Relaxed structures: MgCuSb

One point defect at a time was put into MgCuSb: Mg-on-Cu antisite; Mg-on-Sb antisite; Li interstitial. The perfect cell has 24 atoms. Its lattice was held, and the atoms relaxed.

MgCuSb (Cmc21), relaxed in r2SCAN:
{"group": "Cmc2_1", "cell": {"a": 4.338, "b": 7.514, "c": 7.182}, "sites": [["Cu", "4a", 0, 0.3333, 0.6396], ["Mg", "4a", 0, 0.0001, 0.004], ["Sb", "4a", 0, 0.3334, 0.2675]]}

MgCuSb (Cmc21), relaxed in PBEsol:
{"group": "Cmc2_1", "cell": {"a": 4.319, "b": 7.48, "c": 7.135}, "sites": [["Cu", "4a", 0, 0.3334, 0.6414], ["Mg", "4a", 0, 0.0001, 0.5025], ["Sb", "4a", 0, 0.3333, 0.2672]]}

A neutral Mg-on-Cu antisite in MgCuSb (Cmc21), 24-atom cell, relaxed in r2SCAN:
24
Lattice="-4.3383 0 -7.182 4.3383 0 -7.182 -4.3383 -7.5141 0" pbc="T T T"
Mg -2.151 -3.746 -10.767
Mg 0 -0.025 -10.803
Cu -2.164 -6.252 -9.754
Cu 0 -2.517 -9.81
Sb -4.338 -5.037 -8.907
Sb -2.125 -1.241 -8.87
Sb 2.125 -1.241 -8.87
Sb 0 -4.991 -8.748
Mg -6.384 -3.692 -7.283
Mg -2.293 -3.692 -7.283
Mg -4.338 -0.145 -7.267
Mg 0 0.001 -7.183
Cu -4.338 -5 -6.237
Cu -2.174 -1.266 -6.203
Cu 2.174 -1.266 -6.203
Mg 0 -5.005 -5.881
Sb -4.338 -2.518 -5.28
Sb -6.391 -6.32 -5.221
Sb -2.285 -6.32 -5.221
Sb 0 -2.379 -5.191
Mg -2.187 -3.746 -3.585
Mg -4.338 -7.505 -3.454
Cu -2.174 -6.252 -2.572
Cu 0 -2.5 -2.522

A neutral Mg-on-Cu antisite in MgCuSb (Cmc21), 24-atom cell, relaxed in PBEsol:
24
Lattice="-4.3188 0 -7.1352 4.3188 0 -7.1352 -4.3188 -7.4804 0" pbc="T T T"
Mg 0 -0.025 -10.752
Mg -2.144 -3.729 -10.709
Cu -2.152 -6.223 -9.677
Cu 0 -2.511 -9.74
Sb -4.319 -5.013 -8.869
Sb -2.111 -1.237 -8.822
Sb 2.111 -1.237 -8.822
Sb 0 -4.968 -8.689
Mg -4.319 -7.478 -7.163
Mg -6.371 -3.685 -7.233
Mg -2.267 -3.685 -7.233
Mg -4.319 -0.129 -7.214
Cu -4.319 -4.975 -6.203
Cu -2.166 -1.262 -6.158
Cu 2.166 -1.262 -6.158
Mg 0 -4.983 -5.792
Sb -4.319 -2.51 -5.256
Sb -6.341 -6.3 -5.193
Sb -2.297 -6.3 -5.193
Sb 0 -2.346 -5.159
Mg -2.174 -3.729 -3.574
Mg -4.319 -7.472 -3.416
Cu -2.167 -6.223 -2.541
Cu 0 -2.486 -2.482

A neutral Mg-on-Sb antisite in MgCuSb (Cmc21), 24-atom cell, relaxed in r2SCAN:
24
Lattice="-4.3383 0 -7.182 4.3383 0 -7.182 -4.3383 -7.5141 0" pbc="T T T"
Mg -4.338 -7.51 -14.301
Mg -4.338 -7.513 -10.687
Mg -2.173 -3.768 -10.724
Cu -2.159 -6.276 -9.742
Cu 0 -2.507 -9.719
Mg -4.338 -4.996 -8.926
Sb 0 -5.018 -8.845
Sb -2.196 -1.262 -8.849
Sb 2.196 -1.262 -8.849
Mg -4.338 -7.455 -7.228
Mg -6.454 -3.781 -7.184
Mg -2.222 -3.781 -7.184
Cu -4.338 -5.014 -6.168
Cu 0 -4.993 -6.181
Cu -2.169 -1.252 -6.169
Cu 2.169 -1.252 -6.169
Sb 0 -2.488 -5.286
Sb -6.507 -6.258 -5.249
Sb -2.169 -6.258 -5.249
Sb -4.338 -2.506 -5.239
Mg -4.338 -7.51 -3.623
Mg -2.165 -3.768 -3.542
Cu -2.179 -6.276 -2.56
Cu 0 -2.497 -2.622

A neutral Mg-on-Sb antisite in MgCuSb (Cmc21), 24-atom cell, relaxed in PBEsol:
24
Lattice="-4.3188 0 -7.1352 4.3188 0 -7.1352 -4.3188 -7.4804 0" pbc="T T T"
Mg -4.319 -7.476 -14.231
Mg -2.164 -3.751 -10.669
Mg -4.319 -7.477 -10.632
Cu -2.143 -6.251 -9.667
Cu 0 -2.495 -9.647
Mg -4.319 -4.972 -8.87
Sb 0 -4.991 -8.79
Sb -2.184 -1.258 -8.793
Sb 2.184 -1.258 -8.793
Mg -4.319 -7.424 -7.18
Mg -6.426 -3.765 -7.14
Mg -2.211 -3.765 -7.14
Cu -4.319 -4.991 -6.097
Cu 0 -4.971 -6.129
Cu -2.162 -1.246 -6.119
Cu 2.162 -1.246 -6.119
Sb 0 -2.477 -5.255
Sb -6.482 -6.232 -5.217
Sb -2.156 -6.232 -5.217
Sb -4.319 -2.493 -5.208
Mg -4.319 -7.474 -3.605
Mg -2.155 -3.751 -3.534
Cu 0 -2.478 -2.598
Cu -2.176 -6.251 -2.532

A neutral Li interstitial in MgCuSb (Cmc21), 24-atom cell, relaxed in r2SCAN:
25
Lattice="-4.3383 0 -7.182 4.3383 0 -7.182 -4.3383 -7.5141 0" pbc="T T T"
Li -4.318 -5.019 -11.223
Mg -1.99 -3.67 -10.702
Mg 0.02 -0.19 -10.67
Cu -2.221 -6.242 -9.83
Cu 0.02 -2.509 -9.544
Sb 0.02 -5.076 -8.947
Sb -2.196 -1.242 -8.845
Sb 2.236 -1.242 -8.844
Sb -4.318 -5.02 -8.674
Mg -6.482 -3.745 -7.16
Mg -2.155 -3.745 -7.161
Mg 0.02 -0.034 -7.157
Mg -4.318 -0.039 -7.14
Cu 0.02 -5.03 -6.407
Cu -2.152 -1.261 -6.173
Cu 2.192 -1.262 -6.172
Cu -4.318 -5.019 -6.041
Sb -6.524 -6.27 -5.283
Sb -2.112 -6.27 -5.283
Sb -4.318 -2.494 -5.255
Sb 0.02 -2.542 -5.297
Mg 0.02 -0.018 -3.592
Mg -2.308 -3.67 -3.52
Cu 0.02 -2.59 -2.663
Cu -2.077 -6.242 -2.648

A neutral Li interstitial in MgCuSb (Cmc21), 24-atom cell, relaxed in PBEsol:
25
Lattice="-4.3188 0 -7.1352 4.3188 0 -7.1352 -4.3188 -7.4804 0" pbc="T T T"
Li -4.299 -5 -11.141
Mg -1.951 -3.632 -10.636
Mg 0.02 -0.232 -10.607
Cu -2.225 -6.21 -9.773
Cu 0.02 -2.501 -9.282
Sb 0.02 -5.089 -8.909
Sb -2.213 -1.217 -8.795
Sb 2.253 -1.218 -8.796
Sb -4.298 -5.003 -8.609
Mg -6.459 -3.719 -7.145
Mg -2.138 -3.719 -7.144
Mg -4.299 -0.038 -7.085
Mg 0.02 -0.047 -7.129
Cu 0.02 -5.005 -6.372
Cu -2.139 -1.252 -6.108
Cu 2.179 -1.252 -6.109
Cu -4.298 -5.004 -5.981
Sb -6.504 -6.232 -5.263
Sb -2.093 -6.232 -5.263
Sb -4.299 -2.485 -5.257
Sb 0.02 -2.543 -5.275
Mg 0.02 -0.02 -3.632
Mg -2.328 -3.632 -3.502
Cu -2.052 -6.21 -2.637
Cu 0.02 -2.589 -2.644
